Relaxed structures: Ag3PS4

In Ag3PS4, one P atom in 4 was replaced by Al or Co. All runs used one cell of 32 atoms, in which the atoms and the lattice relaxed.

Al substituting for P in Ag3PS4 (Pmn21), 1 in 4, relaxed in r2SCAN:
32
Lattice="0 6.8521 6.6335 0 -6.8496 6.6314 7.6355 -0.0012 -6.6324" pbc="T T T"
Ag 5.852 -2.11 -3.025
S 3.801 0.627 -0.649
S 5.555 -2.212 -0.526
P 3.818 -1.292 0.124
Ag 5.639 -4.673 0.277
Ag 5.612 2.046 0.38
S 3.789 -1.308 2.173
S 3.846 5.543 2.174
S 0 -0.746 2.603
S 5.765 -4.513 2.735
S 1.871 2.338 2.736
S 5.938 2.256 2.87
Ag 3.84 -5.947 3.448
Ag 3.795 0.904 3.449
Al 0 1.334 3.442
Ag 5.801 -2.164 3.569
Ag 1.783 -2.108 3.608
Ag 1.834 4.687 3.57
S 0 -5.6 5.572
S 0 1.486 5.675
S 3.835 0.629 5.983
S 5.46 -2.332 6.077
S 2.08 -2.211 6.106
S 2.175 4.519 6.078
P 3.817 -1.291 6.757
Ag 0 -0.748 6.792
Ag 0 5.789 6.756
Ag 1.997 -4.672 6.909
Ag 2.023 2.047 7.012
S 0 -0.64 9.376
S 1.698 2.257 9.503
P 0 1.277 10.152

Al substituting for P in Ag3PS4 (Pmn21), 1 in 4, relaxed in PBEsol:
32
Lattice="0 6.7598 6.5363 0 -6.7564 6.5332 7.5374 -0.0017 -6.5347" pbc="T T T"
S 3.765 0.673 -0.652
S 5.508 -2.188 -0.53
P 3.768 -1.253 0.129
Ag 5.554 -4.595 0.252
Ag 5.538 2.084 0.354
S 3.735 -1.291 2.188
S 3.802 5.468 2.19
S 0 -0.792 2.567
S 5.672 -4.452 2.682
S 1.865 2.307 2.684
S 5.825 2.216 2.811
Ag 3.787 -5.869 3.4
Ag 3.75 0.889 3.402
Al 0 1.291 3.4
Ag 1.778 -2.126 3.544
Ag 5.709 -2.14 3.515
Ag 1.828 4.619 3.517
Ag 5.76 4.632 3.546
S 0 -5.507 5.532
S 0 1.421 5.639
S 3.772 0.675 5.883
S 5.432 -2.284 5.979
S 2.03 -2.186 6.005
S 2.105 4.474 5.98
P 3.77 -1.251 6.663
Ag 0 -0.791 6.709
Ag 0 5.744 6.657
Ag 1.984 -4.593 6.787
Ag 1.999 2.085 6.889
S 0 -0.687 9.231
S 1.712 2.218 9.345
P 0 1.244 10

Al substituting for P in Ag3PS4 (Pmn21), 1 in 4, relaxed in r2SCAN+rVV10:
32
Lattice="0 6.8117 6.5372 0 -6.8833 6.6116 7.5261 0.0358 -6.5744" pbc="T T T"
Ag 5.884 -1.994 -2.941
S 3.757 0.583 -0.645
S 5.506 -2.252 -0.489
P 3.768 -1.323 0.145
Ag 5.528 -4.688 0.307
Ag 5.519 2.017 0.43
S 3.725 -1.365 2.192
S 3.802 5.482 2.155
S 0 -0.679 2.446
S 1.878 2.357 2.716
S 5.648 -4.49 2.753
S 1.696 -4.547 2.928
S 5.83 2.3 2.89
Ag 3.776 -5.995 3.444
Ag 3.75 0.853 3.407
Al 0 1.355 3.379
Ag 5.819 -2.142 3.547
Ag 1.707 4.705 3.51
Ag 1.642 -2.03 3.633
S 0 -5.665 5.582
S 0 1.496 5.611
S 3.769 0.547 5.929
S 5.361 -2.443 6.022
S 2.165 4.405 5.984
S 2.02 -2.288 6.086
Ag 0 5.649 6.51
Ag 0 -0.766 6.625
P 3.758 -1.359 6.72
Ag 1.998 -4.724 6.882
Ag 2.007 1.981 7.005
S 0 -0.616 9.213
P 0 1.264 10.073

Al substituting for P in Ag3PS4 (Pmn21), 1 in 4, relaxed in HSE06:
32
Lattice="0 6.9231 6.6308 0 -6.9151 6.623 7.7097 -0.004 -6.6269" pbc="T T T"
S 3.843 0.621 -0.628
S 5.583 -2.211 -0.522
P 3.855 -1.296 0.129
Ag 5.695 -4.694 0.259
Ag 5.664 2.092 0.346
S 3.831 -1.313 2.176
S 3.879 5.606 2.18
S 5.84 -4.587 2.741
S 0 -0.757 2.652
S 1.87 2.332 2.745
S 6.024 2.254 2.869
Ag 3.865 -5.972 3.43
Ag 3.844 0.947 3.433
Ag 5.867 -2.221 3.527
Al 0 1.336 3.454
Ag 1.843 4.698 3.531
Ag 1.814 -2.164 3.561
Ag 5.896 4.755 3.565
S 0 -5.655 5.574
S 0 1.495 5.69
S 3.867 0.625 5.999
S 5.501 -2.317 6.077
S 2.127 -2.207 6.105
S 2.209 4.603 6.081
P 3.855 -1.292 6.756
Ag 0 -0.765 6.79
Ag 0 5.863 6.79
Ag 2.014 -4.69 6.886
Ag 2.046 2.096 6.973
S 0 -0.635 9.4
S 1.686 2.258 9.496
P 0 1.279 10.157

Co substituting for P in Ag3PS4 (Pmn21), 1 in 4, relaxed in r2SCAN:
32
Lattice="0 6.8556 6.556 0 -6.8086 6.5068 7.6807 -0.0235 -6.5314" pbc="T T T"
Ag 5.969 -2.138 -2.993
S 3.84 0.605 -0.689
S 5.562 -2.246 -0.492
P 3.835 -1.289 0.133
Ag 5.56 -4.689 0.279
Ag 5.699 2.01 0.315
Ag 2.121 2.143 0.304
S 3.775 -1.249 2.187
S 3.906 5.583 2.211
S 0 -0.589 2.618
S 5.943 -4.516 2.719
S 1.738 2.316 2.744
S 6.008 2.275 2.792
Ag 3.858 -5.769 3.258
Ag 3.823 1.063 3.282
Co 0 1.35 3.393
Ag 5.732 -2.152 3.518
Ag 1.712 -2.115 3.538
Ag 1.948 4.68 3.543
S 0 -5.521 5.511
S 0 1.335 5.47
S 3.841 0.628 5.842
S 5.518 -2.297 6.016
S 2.119 -2.223 6.039
S 2.163 4.535 6.041
P 3.846 -1.266 6.665
Ag 0 5.801 6.687
Ag 0 -0.8 6.751
Ag 1.982 2.033 6.846
S 0 -0.638 9.288
S 1.673 2.298 9.324
P 0 1.284 10.027

Co substituting for P in Ag3PS4 (Pmn21), 1 in 4, relaxed in PBEsol:
32
Lattice="0 6.749 6.4687 0 -6.7014 6.4188 7.5759 -0.0238 -6.4438" pbc="T T T"
Ag 5.896 -2.14 -2.957
S 3.791 0.658 -0.681
S 5.524 -2.196 -0.498
P 3.78 -1.25 0.132
Ag 5.505 -4.581 0.253
Ag 5.639 2.008 0.306
S 3.7 -1.235 2.197
S 3.876 5.491 2.222
S 0 -0.606 2.579
S 5.831 -4.452 2.666
S 5.896 2.229 2.744
S 1.744 2.273 2.691
Ag 3.799 -5.704 3.24
Ag 3.777 1.022 3.265
Co 0 1.332 3.332
Ag 1.68 -2.116 3.487
Ag 5.63 -2.131 3.463
Ag 1.946 4.594 3.488
S 0 1.317 5.404
S 0 -5.451 5.479
S 3.785 0.682 5.763
S 5.474 -2.262 5.916
S 2.052 -2.172 5.946
S 2.102 4.463 5.941
P 3.796 -1.226 6.576
Ag 0 5.7 6.607
Ag 2.071 -4.557 6.697
Ag 0 -0.766 6.681
Ag 1.937 2.031 6.75
S 0 -0.698 9.159
S 1.68 2.253 9.188
P 0 1.235 9.897

Co substituting for P in Ag3PS4 (Pmn21), 1 in 4, relaxed in r2SCAN+rVV10:
32
Lattice="0 6.8963 6.463 0 -6.809 6.3726 7.5976 -0.0437 -6.4178" pbc="T T T"
Ag 5.98 -2.082 -2.906
S 3.803 0.489 -0.807
S 5.508 -2.352 -0.442
S 5.477 4.446 -0.417
P 3.792 -1.352 0.133
Ag 5.357 -4.817 0.299
Ag 5.506 1.922 0.343
Ag 2.241 2.036 0.344
S 3.723 -1.234 2.182
S 3.875 5.619 2.227
S 0 -0.472 2.536
S 5.888 -4.431 2.685
S 1.709 2.421 2.73
S 5.953 2.38 2.773
Ag 3.8 -5.693 2.962
Ag 3.797 1.16 3.007
Co 0 1.435 3.386
Ag 5.72 -2.07 3.489
Ag 1.617 -2.038 3.512
Ag 1.877 4.783 3.534
S 0 -5.489 5.464
S 0 1.37 5.458
S 3.794 0.532 5.611
S 2.089 -2.308 5.976
S 2.121 4.49 6
Ag 0 5.828 6.53
P 3.806 -1.308 6.551
Ag 0 -0.866 6.551
Ag 2.092 1.965 6.76
S 0 -0.527 9.1
S 1.644 2.424 9.19
P 0 1.369 9.89

Co substituting for P in Ag3PS4 (Pmn21), 1 in 4, relaxed in HSE06:
32
Lattice="0 6.8675 6.5771 0 -6.8453 6.5537 7.7645 -0.0111 -6.5654" pbc="T T T"
S 3.883 0.632 -0.63
S 5.587 -2.23 -0.503
P 3.875 -1.274 0.138
Ag 5.684 -4.683 0.279
Ag 5.79 2.078 0.284
S 3.834 -1.267 2.187
S 3.931 5.59 2.199
S 0 -0.621 2.679
S 6.026 -4.587 2.758
S 6.087 2.244 2.792
S 1.739 2.269 2.77
Ag 3.893 -5.837 3.354
Ag 3.872 1.02 3.366
Co 0 1.317 3.407
Ag 1.789 -2.152 3.537
Ag 5.807 -2.18 3.523
Ag 1.957 4.677 3.535
Ag 5.975 4.704 3.548
S 0 -5.547 5.514
S 0 1.306 5.468
S 3.882 0.644 5.935
S 5.567 -2.266 6.046
S 2.177 -2.219 6.062
S 2.198 4.591 6.057
P 3.889 -1.263 6.704
Ag 0 5.854 6.728
Ag 2.081 -4.672 6.845
Ag 0 -0.85 6.773
Ag 1.975 2.089 6.849
S 0 -0.657 9.327
S 1.678 2.256 9.357
P 0 1.264 10.051
